Relaxed structures: Sr3Pd3Si

One point defect at a time was put into Sr3Pd3Si: Sr vacancy (next to 5 Pd and 3 Si); Sr vacancy (next to 6 Pd and 2 Si); Pd vacancy (next to 3 Si). The perfect cell has 28 atoms. Its lattice was held, and the atoms relaxed.

A neutral Sr vacancy (next to 5 Pd and 3 Si) in Sr3Pd3Si (P-1), 28-atom cell, relaxed in r2SCAN:
27
Lattice="-5.7536 2.1838 0.0059 5.7536 6.5514 -0.0059 -0.4617 -2.1838 -14.3672" pbc="T T T"
Pd 0.328 -0.003 -13.19
Sr -2.064 2.168 -13.201
Pd 0.334 4.366 -13.205
Sr 3.703 4.376 -13.223
Sr 1.122 2.266 -10.997
Sr 1.078 6.459 -10.997
Pd -1.191 4.311 -10.882
Pd -1.048 0.037 -10.833
Sr -2.439 2.118 -8.832
Si -0.19 4.405 -8.753
Si 0.011 -0.018 -8.726
Pd 0.345 2.186 -7.786
Pd 0.25 6.553 -7.813
Sr 2.59 4.373 -7.089
Pd -0.876 0 -6.46
Pd -0.799 4.366 -6.437
Si -0.537 2.204 -5.52
Si -0.345 6.513 -5.495
Sr -3.841 2.248 -5.409
Pd 0.536 2.15 -3.417
Pd 0.675 6.602 -3.373
Sr 4.12 6.472 -3.251
Sr -1.594 4.457 -3.246
Pd -0.835 2.185 -1.056
Sr -4.201 2.197 -1.039
Sr 1.54 4.359 -1.028
Pd -0.842 6.552 -1.042

A neutral Sr vacancy (next to 5 Pd and 3 Si) in Sr3Pd3Si (P-1), 28-atom cell, relaxed in PBEsol:
27
Lattice="-5.6535 2.1632 0.0087 5.6536 6.4897 -0.0087 -0.4465 -2.1632 -14.2104" pbc="T T T"
Pd 0.339 -0.002 -13.052
Sr -2.031 2.147 -13.059
Pd 0.346 4.325 -13.068
Sr 3.643 4.333 -13.083
Sr 1.119 2.244 -10.886
Sr 1.087 6.396 -10.887
Pd -1.175 4.267 -10.793
Pd -1.052 0.04 -10.743
Sr -2.419 2.104 -8.74
Si -0.196 4.363 -8.675
Si -0.014 -0.02 -8.65
Pd 0.354 2.166 -7.708
Pd 0.263 6.491 -7.731
Sr 2.542 4.333 -7.002
Pd -0.872 0 -6.383
Pd -0.803 4.325 -6.366
Si -0.499 2.186 -5.44
Si -0.325 6.452 -5.417
Sr -3.747 2.22 -5.344
Pd 0.558 2.128 -3.354
Pd 0.678 6.542 -3.309
Sr -1.583 4.416 -3.2
Sr 4.041 6.412 -3.208
Sr -4.115 2.177 -1.024
Pd -0.826 2.164 -1.039
Sr 1.52 4.319 -1.017
Pd -0.834 6.491 -1.025

A neutral Sr vacancy (next to 6 Pd and 2 Si) in Sr3Pd3Si (P-1), 28-atom cell, relaxed in r2SCAN:
27
Lattice="-5.7536 2.1838 0.0059 5.7536 6.5514 -0.0059 -0.4617 -2.1838 -14.3672" pbc="T T T"
Pd 0.423 0.05 -13.35
Sr -2.028 2.102 -13.197
Pd 0.307 4.323 -13.226
Sr 3.851 4.441 -13.121
Sr 1.172 2.252 -11.105
Pd -0.406 -0.213 -10.824
Pd -1.019 4.419 -10.838
Sr -2.298 2.014 -9.089
Sr 3.417 4.506 -8.974
Si 0.065 4.382 -8.735
Si 0.256 0.003 -8.62
Pd 0.437 2.218 -7.741
Pd 0.446 6.531 -7.749
Pd -1.088 0.012 -6.605
Pd -1.1 4.37 -6.629
Sr -3.954 2.19 -5.586
Si -0.731 2.201 -5.6
Sr 1.768 4.385 -5.56
Si -0.739 6.551 -5.633
Pd 0.556 2.192 -3.54
Pd 0.508 6.556 -3.55
Sr -1.625 4.372 -3.227
Sr 4.148 6.562 -3.242
Sr -4.186 2.146 -1.051
Pd -0.807 2.183 -1.11
Sr 1.579 4.419 -1.054
Pd -0.816 6.556 -1.074

A neutral Sr vacancy (next to 6 Pd and 2 Si) in Sr3Pd3Si (P-1), 28-atom cell, relaxed in PBEsol:
27
Lattice="-5.6535 2.1632 0.0087 5.6536 6.4897 -0.0087 -0.4465 -2.1632 -14.2104" pbc="T T T"
Pd 0.434 0.048 -13.214
Pd 0.316 4.284 -13.09
Sr -1.989 2.073 -13.045
Sr 3.77 4.407 -12.985
Sr 1.177 2.224 -10.991
Pd -0.385 -0.232 -10.715
Pd -1.007 4.377 -10.748
Sr -2.255 1.986 -9.004
Sr 3.349 4.467 -8.883
Si 0.055 4.343 -8.659
Si 0.258 0.004 -8.523
Pd 0.481 6.466 -7.656
Pd 0.476 2.204 -7.65
Pd -1.119 4.329 -6.564
Pd -1.104 0.015 -6.532
Si -0.708 6.489 -5.557
Sr -3.872 2.173 -5.518
Si -0.698 2.184 -5.525
Sr 1.749 4.346 -5.496
Pd 0.56 2.174 -3.479
Pd 0.509 6.495 -3.486
Sr -1.615 4.332 -3.186
Sr 4.056 6.502 -3.204
Pd -0.804 2.165 -1.099
Pd -0.81 6.495 -1.059
Sr -4.114 2.13 -1.042
Sr 1.555 4.376 -1.048

A neutral Pd vacancy (next to 3 Si) in Sr3Pd3Si (P-1), 28-atom cell, relaxed in r2SCAN:
27
Lattice="-5.7536 2.1838 0.0059 5.7536 6.5514 -0.0059 -0.4617 -2.1838 -14.3672" pbc="T T T"
Sr -2.012 2.182 -13.275
Pd 0.371 4.376 -13.255
Sr 3.754 4.37 -13.276
Pd 0.372 -0.007 -13.236
Sr 1.154 2.199 -11.109
Sr -4.561 -0.015 -11.044
Pd -1.032 -0.002 -10.834
Pd -0.983 4.373 -10.823
Sr -2.294 2.273 -8.853
Sr 3.67 4.311 -8.784
Si 0.156 0.046 -8.749
Si 0.275 4.32 -8.726
Pd 0.495 2.166 -7.707
Pd -1.034 -0.018 -6.645
Pd -0.994 4.378 -6.639
Si -0.799 6.553 -5.673
Si -0.71 2.172 -5.606
Sr 1.761 4.395 -5.563
Sr -3.995 2.153 -5.524
Pd 0.49 6.549 -3.616
Pd 0.56 2.182 -3.536
Sr -1.634 4.363 -3.263
Sr 4.143 6.554 -3.257
Sr -4.184 2.179 -1.076
Pd -0.793 2.187 -1.108
Sr 1.565 4.376 -1.101
Pd -0.785 6.551 -1.128

A neutral Pd vacancy (next to 3 Si) in Sr3Pd3Si (P-1), 28-atom cell, relaxed in PBEsol:
27
Lattice="-5.6535 2.1632 0.0087 5.6536 6.4897 -0.0087 -0.4465 -2.1632 -14.2104" pbc="T T T"
Pd 0.378 -0.006 -13.095
Sr -1.973 2.162 -13.125
Pd 0.376 4.334 -13.112
Sr 3.69 4.328 -13.131
Sr 1.158 2.177 -10.986
Sr -4.46 -0.011 -10.932
Pd -1.009 -0.005 -10.729
Pd -0.962 4.335 -10.716
Sr -2.25 2.241 -8.762
Si 0.159 0.025 -8.651
Sr 3.582 4.273 -8.702
Si 0.261 4.302 -8.627
Pd 0.538 2.149 -7.617
Pd -1.042 -0.008 -6.569
Pd -1.027 4.325 -6.566
Si -0.756 6.49 -5.624
Sr -3.908 2.132 -5.464
Si -0.684 2.153 -5.531
Sr 1.74 4.356 -5.506
Pd 0.486 6.487 -3.565
Pd 0.563 2.163 -3.478
Sr -1.623 4.322 -3.222
Sr 4.054 6.492 -3.219
Sr -4.106 2.16 -1.066
Pd -0.783 2.166 -1.094
Sr 1.543 4.334 -1.09
Pd -0.77 6.489 -1.118
